Relaxed structures: ZrSi2

In ZrSi2, every Zr atom was replaced by Sc, Nb or Ta. Each began in the structure of ZrSi2, and the atoms and the lattice relaxed within its symmetry.

ZrSi2 (Cmcm), relaxed in LDA (VASP):
{"group": "Cmcm", "cell": {"a": 3.657, "b": 14.517, "c": 3.642}, "sites": [["Si", "4c", 0, 0.2502, 0.25], ["Si", "4c", 0, 0.4462, 0.75], ["Zr", "4c", 0, 0.1048, 0.75]]}

ZrSi2 (Cmcm), relaxed in r2SCAN+rVV10 (our DFT code):
{"group": "Cmcm", "cell": {"a": 3.683, "b": 14.807, "c": 3.662}, "sites": [["Si", "4c", 0, 0.2503, 0.75], ["Si", "4c", 0, 0.4481, 0.25], ["Zr", "4c", 0, 0.1057, 0.25]]}

ZrSi2 (Cmcm), relaxed in OFR2 (VASP):
{"group": "Cmcm", "cell": {"a": 3.678, "b": 14.766, "c": 3.659}, "sites": [["Si", "4c", 0, 0.2503, 0.25], ["Si", "4c", 0, 0.4477, 0.75], ["Zr", "4c", 0, 0.1057, 0.75]]}

ZrSi2 (Cmcm), relaxed in HSE06 (our DFT code):
{"group": "Cmcm", "cell": {"a": 3.674, "b": 14.764, "c": 3.66}, "sites": [["Si", "4c", 0, 0.2501, 0.25], ["Si", "4c", 0, 0.4473, 0.75], ["Zr", "4c", 0, 0.1057, 0.75]]}

ZrSi2 (Cmcm), relaxed in HSE12s+SOC (our DFT code):
{"group": "Cmcm", "cell": {"a": 3.673, "b": 14.764, "c": 3.658}, "sites": [["Si", "4c", 0, 0.2501, 0.25], ["Si", "4c", 0, 0.4475, 0.75], ["Zr", "4c", 0, 0.1057, 0.75]]}

ZrSi2 (Cmcm), relaxed in rev-vdW-DF2 (CP2K):
{"group": "Cmcm", "cell": {"a": 3.709, "b": 14.816, "c": 3.682}, "sites": [["Si", "4c", 0, 0.2503, 0.75], ["Si", "4c", 0, 0.4466, 0.25], ["Zr", "4c", 0, 0.1056, 0.25]]}

ScSi2 (Cmcm), relaxed in r2SCAN+rVV10 (our DFT code):
{"group": "Cmcm", "cell": {"a": 3.738, "b": 14.617, "c": 3.665}, "sites": [["Sc", "4c", 0, 0.1026, 0.75], ["Si", "4c", 0, 0.2505, 0.25], ["Si", "4c", 0, 0.4488, 0.75]]}

ScSi2 (Cmcm), relaxed in OFR2 (VASP):
{"group": "Cmcm", "cell": {"a": 3.735, "b": 14.619, "c": 3.664}, "sites": [["Sc", "4c", 0, 0.1029, 0.25], ["Si", "4c", 0, 0.2506, 0.75], ["Si", "4c", 0, 0.4486, 0.25]]}

ScSi2 (Cmcm), relaxed in HSE06 (our DFT code):
{"group": "Cmcm", "cell": {"a": 3.749, "b": 14.513, "c": 3.664}, "sites": [["Sc", "4c", 0, 0.1022, 0.75], ["Si", "4c", 0, 0.2513, 0.25], ["Si", "4c", 0, 0.4477, 0.75]]}

ScSi2 (Cmcm), relaxed in HSE12s+SOC (our DFT code):
{"group": "Cmcm", "cell": {"a": 3.749, "b": 14.543, "c": 3.662}, "sites": [["Sc", "4c", 0, 0.1023, 0.75], ["Si", "4c", 0, 0.2514, 0.25], ["Si", "4c", 0, 0.4481, 0.75]]}

NbSi2 (Cmcm), relaxed in r2SCAN (our DFT code):
{"group": "Cmcm", "cell": {"a": 3.542, "b": 14.259, "c": 3.568}, "sites": [["Nb", "4c", 0, 0.1105, 0.75], ["Si", "4c", 0, 0.2495, 0.25], ["Si", "4c", 0, 0.4434, 0.75]]}

NbSi2 (Cmcm), relaxed in PBEsol (our DFT code):
{"group": "Cmcm", "cell": {"a": 3.53, "b": 14.076, "c": 3.564}, "sites": [["Nb", "4c", 0, 0.1094, 0.25], ["Si", "4c", 0, 0.2493, 0.75], ["Si", "4c", 0, 0.442, 0.25]]}

NbSi2 (Cmcm), relaxed in r2SCAN+rVV10 (our DFT code):
{"group": "Cmcm", "cell": {"a": 3.537, "b": 14.211, "c": 3.565}, "sites": [["Nb", "4c", 0, 0.1103, 0.25], ["Si", "4c", 0, 0.2494, 0.75], ["Si", "4c", 0, 0.4432, 0.25]]}

NbSi2 (Cmcm), relaxed in OFR2 (VASP):
{"group": "Cmcm", "cell": {"a": 3.529, "b": 14.217, "c": 3.56}, "sites": [["Nb", "4c", 0, 0.1105, 0.25], ["Si", "4c", 0, 0.2494, 0.75], ["Si", "4c", 0, 0.4431, 0.25]]}

NbSi2 (Cmcm), relaxed in HSE06 (our DFT code):
{"group": "Cmcm", "cell": {"a": 3.528, "b": 14.149, "c": 3.563}, "sites": [["Nb", "4c", 0, 0.1101, 0.25], ["Si", "4c", 0, 0.2492, 0.75], ["Si", "4c", 0, 0.4421, 0.25]]}

NbSi2 (Cmcm), relaxed in HSE12s+SOC (our DFT code):
{"group": "Cmcm", "cell": {"a": 3.526, "b": 14.118, "c": 3.557}, "sites": [["Nb", "4c", 0, 0.11, 0.25], ["Si", "4c", 0, 0.2492, 0.75], ["Si", "4c", 0, 0.442, 0.25]]}

TaSi2 (Cmcm), relaxed in r2SCAN (our DFT code):
{"group": "Cmcm", "cell": {"a": 3.536, "b": 14.233, "c": 3.558}, "sites": [["Si", "4c", 0, 0.2497, 0.75], ["Si", "4c", 0, 0.4429, 0.25], ["Ta", "4c", 0, 0.1113, 0.25]]}

TaSi2 (Cmcm), relaxed in LDA (VASP):
{"group": "Cmcm", "cell": {"a": 3.515, "b": 14.052, "c": 3.543}, "sites": [["Si", "4c", 0, 0.2496, 0.25], ["Si", "4c", 0, 0.4419, 0.75], ["Ta", "4c", 0, 0.1104, 0.75]]}

TaSi2 (Cmcm), relaxed in r2SCAN+rVV10 (our DFT code):
{"group": "Cmcm", "cell": {"a": 3.531, "b": 14.176, "c": 3.555}, "sites": [["Si", "4c", 0, 0.2496, 0.75], ["Si", "4c", 0, 0.4428, 0.25], ["Ta", "4c", 0, 0.1109, 0.25]]}

TaSi2 (Cmcm), relaxed in OFR2 (VASP):
{"group": "Cmcm", "cell": {"a": 3.528, "b": 14.225, "c": 3.553}, "sites": [["Si", "4c", 0, 0.2497, 0.25], ["Si", "4c", 0, 0.4428, 0.75], ["Ta", "4c", 0, 0.1114, 0.75]]}

TaSi2 (Cmcm), relaxed in HSE06 (our DFT code):
{"group": "Cmcm", "cell": {"a": 3.532, "b": 14.213, "c": 3.554}, "sites": [["Si", "4c", 0, 0.2497, 0.75], ["Si", "4c", 0, 0.442, 0.25], ["Ta", "4c", 0, 0.1112, 0.25]]}

TaSi2 (Cmcm), relaxed in HSE12s+SOC (our DFT code):
{"group": "Cmcm", "cell": {"a": 3.53, "b": 14.18, "c": 3.549}, "sites": [["Si", "4c", 0, 0.2497, 0.75], ["Si", "4c", 0, 0.4419, 0.25], ["Ta", "4c", 0, 0.111, 0.25]]}

TaSi2 (Cmcm), held on the lattice of ZrSi2, relaxed in r2SCAN (our DFT code):
{"group": "Cmcm", "cell": {"a": 3.688, "b": 14.864, "c": 3.666}, "sites": [["Si", "4c", 0, 0.2501, 0.25], ["Si", "4c", 0, 0.4428, 0.75], ["Ta", "4c", 0, 0.1151, 0.75]]}

TaSi2 (Cmcm), held on the lattice of ZrSi2, relaxed in PBEsol (our DFT code):
{"group": "Cmcm", "cell": {"a": 3.674, "b": 14.566, "c": 3.657}, "sites": [["Si", "4c", 0, 0.25, 0.25], ["Si", "4c", 0, 0.4416, 0.75], ["Ta", "4c", 0, 0.1127, 0.75]]}

TaSi2 (Cmcm), held on the lattice of ZrSi2, relaxed in r2SCAN+rVV10 (our DFT code):
{"group": "Cmcm", "cell": {"a": 3.683, "b": 14.808, "c": 3.662}, "sites": [["Si", "4c", 0, 0.25, 0.25], ["Si", "4c", 0, 0.4427, 0.75], ["Ta", "4c", 0, 0.1146, 0.75]]}

TaSi2 (Cmcm), held on the lattice of ZrSi2, relaxed in OFR2 (VASP):
{"group": "Cmcm", "cell": {"a": 3.678, "b": 14.767, "c": 3.659}, "sites": [["Si", "4c", 0, 0.2501, 0.25], ["Si", "4c", 0, 0.4426, 0.75], ["Ta", "4c", 0, 0.1148, 0.75]]}

TaSi2 (Cmcm), held on the lattice of ZrSi2, relaxed in HSE06 (our DFT code):
{"group": "Cmcm", "cell": {"a": 3.674, "b": 14.767, "c": 3.659}, "sites": [["Si", "4c", 0, 0.25, 0.25], ["Si", "4c", 0, 0.4416, 0.75], ["Ta", "4c", 0, 0.1146, 0.75]]}

TaSi2 (Cmcm), held on the lattice of ZrSi2, relaxed in HSE12s+SOC (our DFT code):
{"group": "Cmcm", "cell": {"a": 3.673, "b": 14.766, "c": 3.657}, "sites": [["Si", "4c", 0, 0.25, 0.25], ["Si", "4c", 0, 0.4415, 0.75], ["Ta", "4c", 0, 0.1146, 0.75]]}
